Relaxed structures: In4Se3S

A uniaxial stress strained In4Se3S along [111]. Positive strain is tensile. The atoms and the rest of the lattice relaxed, so that the only stress is the imposed one.

In4Se3S (Pm-3m), relaxed in PBEsol (our DFT code):
{"group": "Pm-3m", "cell": {"a": 5.763}, "sites": [["In", "1a", 0, 0, 0], ["In", "3c", 0, 0.5, 0.5], ["S", "1b", 0.5, 0.5, 0.5], ["Se", "3d", 0, 0, 0.5]]}

In4Se3S (Pm-3m), -1.5% uniaxial strain along [111], relaxed in PBEsol (our DFT code):
{"group": "R-3m", "cell": {"a": 8.202, "c": 9.832}, "sites": [["In", "3a", 0, 0, 0], ["In", "9e", 0, 0.5, 0], ["S", "3b", 0, 0, 0.5], ["Se", "9d", 0, 0.5, 0.5]]}

In4Se3S (Pm-3m), -1.5% uniaxial strain along [111], relaxed in r2SCAN (our DFT code):
{"group": "R-3m", "cell": {"a": 8.274, "c": 9.921}, "sites": [["In", "3a", 0, 0, 0], ["In", "9e", 0, 0.5, 0], ["S", "3b", 0, 0, 0.5], ["Se", "9d", 0, 0.5, 0.5]]}

In4Se3S (Pm-3m), -1.5% uniaxial strain along [111], relaxed in LDA (CP2K):
{"group": "R-3m", "cell": {"a": 8.136, "c": 9.754}, "sites": [["In", "3a", 0, 0, 0], ["In", "9e", 0, 0.5, 0], ["S", "3b", 0, 0, 0.5], ["Se", "9d", 0, 0.5, 0.5]]}

In4Se3S (Pm-3m), +1.5% uniaxial strain along [111], relaxed in PBEsol (our DFT code):
{"group": "R-3m", "cell": {"a": 8.099, "c": 10.132}, "sites": [["In", "3a", 0, 0, 0], ["In", "9e", 0, 0.5, 0], ["S", "3b", 0, 0, 0.5], ["Se", "9d", 0, 0.5, 0.5]]}

In4Se3S (Pm-3m), +1.5% uniaxial strain along [111], relaxed in r2SCAN (our DFT code):
{"group": "R-3m", "cell": {"a": 8.176, "c": 10.224}, "sites": [["In", "3a", 0, 0, 0], ["In", "9e", 0, 0.5, 0], ["S", "3b", 0, 0, 0.5], ["Se", "9d", 0, 0.5, 0.5]]}

In4Se3S (Pm-3m), +1.5% uniaxial strain along [111], relaxed in LDA (CP2K):
{"group": "R-3m", "cell": {"a": 8.036, "c": 10.051}, "sites": [["In", "3a", 0, 0, 0], ["In", "9e", 0, 0.5, 0], ["S", "3b", 0, 0, 0.5], ["Se", "9d", 0, 0.5, 0.5]]}

In4Se3S (Pm-3m), +3% uniaxial strain along [111], relaxed in PBEsol (our DFT code):
{"group": "R-3m", "cell": {"a": 8.05, "c": 10.281}, "sites": [["In", "3a", 0, 0, 0], ["In", "9e", 0, 0.5, 0], ["S", "3b", 0, 0, 0.5], ["Se", "9d", 0, 0.5, 0.5]]}

In4Se3S (Pm-3m), +3% uniaxial strain along [111], relaxed in r2SCAN (our DFT code):
{"group": "R-3m", "cell": {"a": 8.13, "c": 10.375}, "sites": [["In", "3a", 0, 0, 0], ["In", "9e", 0, 0.5, 0], ["S", "3b", 0, 0, 0.5], ["Se", "9d", 0, 0.5, 0.5]]}

In4Se3S (Pm-3m), +3% uniaxial strain along [111], relaxed in LDA (CP2K):
{"group": "R-3m", "cell": {"a": 7.989, "c": 10.2}, "sites": [["In", "3a", 0, 0, 0], ["In", "9e", 0, 0.5, 0], ["S", "3b", 0, 0, 0.5], ["Se", "9d", 0, 0.5, 0.5]]}

In4Se3S (Pm-3m), +3% uniaxial strain along [111], other dimensions held, relaxed in PBEsol (our DFT code):
{"group": "R-3m", "cell": {"a": 8.15, "c": 10.281}, "sites": [["In", "3a", 0, 0, 0], ["In", "9e", 0, 0.5, 0], ["S", "3b", 0, 0, 0.5], ["Se", "9d", 0, 0.5, 0.5]]}

In4Se3S (Pm-3m), +3% uniaxial strain along [111], other dimensions held, relaxed in r2SCAN (our DFT code):
{"group": "R-3m", "cell": {"a": 8.224, "c": 10.375}, "sites": [["In", "3a", 0, 0, 0], ["In", "9e", 0, 0.5, 0], ["S", "3b", 0, 0, 0.5], ["Se", "9d", 0, 0.5, 0.5]]}

In4Se3S (Pm-3m), +3% uniaxial strain along [111], other dimensions held, relaxed in LDA (CP2K):
{"group": "R-3m", "cell": {"a": 8.085, "c": 10.2}, "sites": [["In", "3a", 0, 0, 0], ["In", "9e", 0, 0.5, 0], ["S", "3b", 0, 0, 0.5], ["Se", "9d", 0, 0.5, 0.5]]}
